Relaxed structures: Hf3Zr3Nb2N8

One point defect at a time was put into Hf3Zr3Nb2N8: N vacancy (site 3 of 4); Nb vacancy; C interstitial. The perfect cell has 48 atoms. Its lattice was held, and the atoms relaxed.

Hf3Zr3Nb2N8 (C2/m), relaxed in r2SCAN:
{"group": "C2/m", "cell": {"a": 5.538, "b": 3.197, "c": 20.98, "beta": 95.05}, "sites": [["Hf", "2a", 0, 0, 0], ["Hf", "4i", 0.2479, 0.5, 0.244], ["N", "4i", 0.0619, 0, 0.1855], ["N", "4i", 0.065, 0.5, 0.6948], ["N", "4i", 0.1863, 0.5, 0.0591], ["N", "4i", 0.1878, 0, 0.5637], ["Nb", "4i", 0.1257, 0.5, 0.8771], ["Zr", "2d", 0, 0.5, 0.5], ["Zr", "4i", 0.1243, 0, 0.3727]]}

Hf3Zr3Nb2N8 (started in C2/m), relaxed in PBEsol (doubtful: it relaxed to a cell whose proportions differ from the given one's by over 8%):
{"group": "R-3m", "cell": {"a": 3.176, "c": 62.238}, "sites": [["Hf", "3b", 0, 0, 0.5], ["Hf", "6c", 0, 0, 0.2481], ["N", "6c", 0, 0, 0.0648], ["N", "6c", 0, 0, 0.1867], ["N", "6c", 0, 0, 0.312], ["N", "6c", 0, 0, 0.4386], ["Nb", "6c", 0, 0, 0.1258], ["Zr", "3a", 0, 0, 0], ["Zr", "6c", 0, 0, 0.3758]]}

A neutral N vacancy (site 3 of 4) in Hf3Zr3Nb2N8 (C2/m), 48-atom cell, relaxed in r2SCAN:
47
Lattice="0 5.5381 0 4.7961 -2.769 0 -1.5987 -0.923 -20.8989" pbc="T T T"
N 1.601 2.77 -19.737
N 0.002 -0.001 -19.62
N 3.198 0.002 -19.62
Nb 3.094 -1.906 -18.326
Nb 1.599 1.05 -18.324
Nb 0.11 3.628 -18.324
N 1.599 -0.846 -17.036
N -0.066 1.808 -17.033
N 3.265 1.808 -17.036
Hf 0.001 0 -15.786
Hf 3.198 0.001 -15.786
Hf 1.599 2.769 -15.829
N 3.2 -1.845 -14.51
N 1.599 0.922 -14.519
N 0 3.693 -14.519
Zr 1.594 -0.927 -13.117
Zr 3.191 1.844 -13.117
Zr 0.013 1.854 -13.117
N -0.004 0.002 -11.784
N 3.197 -0.004 -11.784
N 1.602 2.771 -11.776
Zr 3.196 -1.847 -10.445
Zr 1.598 0.924 -10.441
Zr 0 3.691 -10.441
N 1.599 -0.924 -9.125
N -0.004 1.844 -9.125
N 3.197 1.846 -9.125
Zr 0.033 -0.021 -7.781
Zr 3.196 0.039 -7.781
Zr 1.56 2.747 -7.784
N 1.598 0.923 -6.373
N -0.001 3.692 -6.373
Hf 1.552 -0.898 -5.092
Hf 3.196 1.793 -5.092
Hf 0.043 1.871 -5.093
N -0.024 0.011 -3.868
N 3.195 -0.026 -3.868
N 1.623 2.783 -3.869
Nb 1.596 0.926 -2.606
Nb 0.002 3.688 -2.606
Nb 3.201 -1.844 -2.501
N 1.575 -0.908 -1.247
N 3.198 1.818 -1.247
N 0.026 1.861 -1.244
Hf 0.005 -0.003 -0.005
Hf 3.198 0.006 -0.005
Hf 1.593 2.766 -0.003

A neutral N vacancy (site 3 of 4) in Hf3Zr3Nb2N8 (C2/m), 48-atom cell, relaxed in PBEsol (doubtful: it relaxed to a cell whose proportions differ from the given one's by over 8%):
47
Lattice="0 5.5007 0 4.7637 -2.7503 0 -1.5879 -0.9168 -20.7458" pbc="T T T"
N 0.001 -0.001 -19.486
N 3.175 0.002 -19.486
N 1.587 2.75 -19.516
Nb 3.155 -1.846 -18.205
Nb 1.586 0.946 -18.201
Nb 0.025 3.651 -18.201
N 1.589 -0.897 -16.929
N -0.017 1.823 -16.926
N 3.194 1.824 -16.929
Hf 0 0 -15.675
Hf 3.176 0 -15.675
Hf 1.588 2.75 -15.691
N 3.175 -1.834 -14.401
N 1.588 0.918 -14.406
N 0.002 3.667 -14.406
Zr 1.586 -0.917 -13.022
Zr 0.006 1.837 -13.022
Zr 3.174 1.832 -13.022
N -0.004 0.003 -11.697
N 3.176 -0.005 -11.697
N 1.593 2.753 -11.694
Zr 3.177 -1.833 -10.363
Zr 1.588 0.916 -10.37
Zr 0 3.667 -10.37
N 1.593 -0.919 -9.048
N -0.005 1.83 -9.048
N 3.176 1.839 -9.048
Zr 0.047 -0.027 -7.73
Zr 3.176 0.054 -7.73
Zr 1.54 2.723 -7.732
N 1.588 0.917 -6.337
N 0 3.667 -6.337
Hf 1.537 -0.888 -5.05
Hf 3.175 1.776 -5.05
Hf 0.048 1.861 -5.05
N -0.019 0.009 -3.818
N 3.174 -0.021 -3.818
N 1.607 2.762 -3.825
Nb 1.585 0.923 -2.572
Nb 0.004 3.662 -2.572
Nb 3.175 -1.834 -2.51
N 1.572 -0.905 -1.259
N 0.013 1.841 -1.256
N 3.178 1.814 -1.259
Hf 4.763 -2.75 0.001
Hf 3.176 -0.001 0.001
Hf 1.587 2.75 -0.003

A neutral Nb vacancy in Hf3Zr3Nb2N8 (C2/m), 48-atom cell, relaxed in r2SCAN:
47
Lattice="0 5.5381 0 4.7961 -2.769 0 -1.5987 -0.923 -20.8989" pbc="T T T"
N 0.001 -0.001 -19.709
N 3.197 0.001 -19.709
N 1.599 2.769 -19.636
Nb 3.226 -1.829 -18.347
Nb 1.599 0.889 -18.346
Nb -0.029 3.71 -18.346
N 1.599 -0.939 -17.037
N 0.013 1.854 -17.038
N 3.183 1.854 -17.037
Hf 0 0 -15.82
Hf 3.198 0 -15.82
Hf 1.598 2.768 -15.823
N 3.197 -1.846 -14.521
N 1.599 0.923 -14.525
N 0 3.692 -14.525
Zr 1.594 -0.918 -13.11
Zr 0.002 1.847 -13.11
Zr 3.199 1.84 -13.11
N 0 0 -11.774
N 3.197 0 -11.774
N 1.598 2.769 -11.776
Zr 3.198 -1.846 -10.435
Zr 1.598 0.923 -10.428
Zr -0.001 3.692 -10.428
N 1.599 -0.924 -9.087
N 0 1.846 -9.087
N 3.197 1.847 -9.087
Zr 0.002 -0.001 -7.769
Zr 3.198 0.002 -7.769
Zr 1.597 2.768 -7.768
N 3.198 -1.846 -6.399
N 1.599 0.923 -6.353
N 0 3.692 -6.353
Hf 1.648 -0.951 -5.013
Hf -0.05 1.817 -5.013
Hf 3.198 1.903 -5.013
N 0.018 -0.01 -3.874
N 3.198 0.021 -3.874
N 1.581 2.759 -3.875
Nb 1.599 0.923 -2.582
Nb 0 3.692 -2.582
N 1.569 -0.906 -1.239
N 3.197 1.812 -1.239
N 0.03 1.863 -1.238
Hf 4.754 -2.745 -0.088
Hf 3.198 -0.049 -0.088
Hf 1.641 2.794 -0.087

A neutral Nb vacancy in Hf3Zr3Nb2N8 (C2/m), 48-atom cell, relaxed in PBEsol (doubtful: it relaxed to a cell whose proportions differ from the given one's by over 8%):
47
Lattice="0 5.5007 0 4.7637 -2.7503 0 -1.5879 -0.9168 -20.7458" pbc="T T T"
N 0.001 0 -19.548
N 3.176 0.001 -19.548
N 1.588 2.75 -19.475
Nb 3.199 -1.82 -18.222
Nb 1.588 0.89 -18.219
Nb -0.023 3.681 -18.219
N 1.589 -0.927 -16.938
N 0.008 1.838 -16.939
N 3.168 1.839 -16.938
Hf 0 0 -15.697
Hf 3.176 0 -15.697
Hf 1.587 2.75 -15.706
N 3.176 -1.834 -14.406
N 1.588 0.917 -14.409
N 0 3.667 -14.409
Zr 1.584 -0.913 -13.018
Zr 0.002 1.835 -13.019
Zr 3.177 1.829 -13.018
N 0.001 -0.001 -11.69
N 3.176 0.001 -11.69
N 1.587 2.75 -11.692
Zr 3.176 -1.834 -10.358
Zr 1.588 0.917 -10.353
Zr 0 3.667 -10.353
N 1.587 -0.917 -9.02
N 0.001 1.834 -9.021
N 3.176 1.833 -9.02
Zr 0 0 -7.706
Zr 3.176 0 -7.706
Zr 1.587 2.75 -7.704
N 3.176 -1.833 -6.358
N 1.588 0.916 -6.309
N -0.001 3.667 -6.309
Hf 1.637 -0.945 -4.985
Hf -0.049 1.805 -4.985
Hf 3.176 1.89 -4.985
N 0.016 -0.009 -3.817
N 3.176 0.018 -3.817
N 1.571 2.741 -3.819
Nb 1.588 0.917 -2.556
Nb 0 3.667 -2.556
N 1.563 -0.903 -1.254
N 0.026 1.849 -1.253
N 3.176 1.805 -1.254
Hf 4.721 -2.725 -0.081
Hf 3.176 -0.049 -0.081
Hf 1.631 2.775 -0.08

A neutral C interstitial in Hf3Zr3Nb2N8 (C2/m), 48-atom cell, relaxed in r2SCAN:
49
Lattice="0 5.5381 0 4.7961 -2.769 0 -1.5987 -0.923 -20.8989" pbc="T T T"
N -0.004 0.001 -19.726
N 3.201 0.002 -19.704
N 1.598 2.765 -19.726
Nb 3.194 -1.85 -18.426
Nb 1.594 0.923 -18.426
Nb 0.007 3.696 -18.424
N 1.629 -0.905 -17.126
N 3.197 1.81 -17.13
N -0.031 1.864 -17.13
Hf 0 0 -15.883
Hf 1.598 2.769 -15.883
Hf 3.197 0 -15.849
N 3.197 -2.157 -14.642
N 1.33 1.078 -14.642
N 0.267 3.846 -14.642
C 3.2 0.001 -13.82
Zr 1.568 -0.941 -13.083
Zr 0.032 1.828 -13.081
Zr 3.198 1.883 -13.081
N 0.001 0 -11.734
N 1.599 2.77 -11.734
N 3.198 0 -11.445
Zr 3.198 -1.849 -10.362
Zr 1.596 0.925 -10.362
Zr 0.003 3.694 -10.361
N 1.588 -0.929 -9.033
N 0.011 1.84 -9.033
N 3.198 1.859 -9.033
Zr 0 0 -7.714
Zr 3.198 0 -7.723
Zr 1.599 2.769 -7.714
N 3.198 -1.856 -6.333
N 1.59 0.928 -6.333
N 0.008 3.697 -6.333
Hf 1.601 -0.921 -5.069
Hf -0.002 1.847 -5.067
Hf 3.197 1.844 -5.067
N 0.002 -0.002 -3.858
N 3.196 -0.001 -3.853
N 1.598 2.772 -3.858
Nb 3.201 -1.852 -2.574
Nb 1.596 0.929 -2.574
Nb -0.001 3.692 -2.571
N 1.604 -0.92 -1.266
N -0.004 1.846 -1.263
N 3.195 1.843 -1.263
Hf 0 -0.002 -0.035
Hf 3.199 0.001 -0.024
Hf 1.596 2.77 -0.035

A neutral C interstitial in Hf3Zr3Nb2N8 (C2/m), 48-atom cell, relaxed in PBEsol (doubtful: it relaxed to a cell whose proportions differ from the given one's by over 8%):
49
Lattice="0 5.5007 0 4.7637 -2.7503 0 -1.5879 -0.9168 -20.7458" pbc="T T T"
N -0.001 0.001 -19.557
N 1.588 2.749 -19.557
N 3.178 0.001 -19.546
Nb 3.177 -1.834 -18.287
Nb 1.588 0.918 -18.287
Nb 0 3.667 -18.286
N 1.604 -0.908 -17.02
N -0.016 1.843 -17.02
N 3.176 1.815 -17.02
Hf 0.001 0 -15.757
Hf 3.176 0 -15.759
Hf 1.588 2.751 -15.757
N 3.176 -2.107 -14.513
N 1.351 1.054 -14.513
N 0.236 3.803 -14.513
C 3.174 -0.001 -13.738
Zr 1.548 -0.94 -12.977
Zr 0.037 1.811 -12.977
Zr 3.175 1.877 -12.977
N -0.001 -0.001 -11.64
N 1.587 2.75 -11.64
N 3.176 0 -11.398
Zr 3.175 -1.835 -10.289
Zr 1.586 0.917 -10.289
Zr 0.001 3.668 -10.289
N 1.579 -0.922 -8.97
N 0.009 1.828 -8.97
N 3.176 1.843 -8.97
Zr 0 0 -7.659
Zr 3.176 0 -7.664
Zr 1.588 2.75 -7.659
N 3.176 -1.842 -6.297
N 1.581 0.921 -6.297
N 0.007 3.671 -6.298
Hf 1.59 -0.916 -5.039
Hf -0.001 1.834 -5.039
Hf 3.176 1.832 -5.039
N 0.001 -0.001 -3.807
N 3.177 0.001 -3.805
N 1.587 2.752 -3.807
Nb 3.177 -1.836 -2.551
Nb 1.586 0.919 -2.551
Nb 0.001 3.668 -2.545
N 1.593 -0.914 -1.274
N -0.002 1.831 -1.273
N 3.172 1.834 -1.273
Hf 0 -0.003 -0.038
Hf 3.179 0.002 -0.03
Hf 1.586 2.752 -0.038
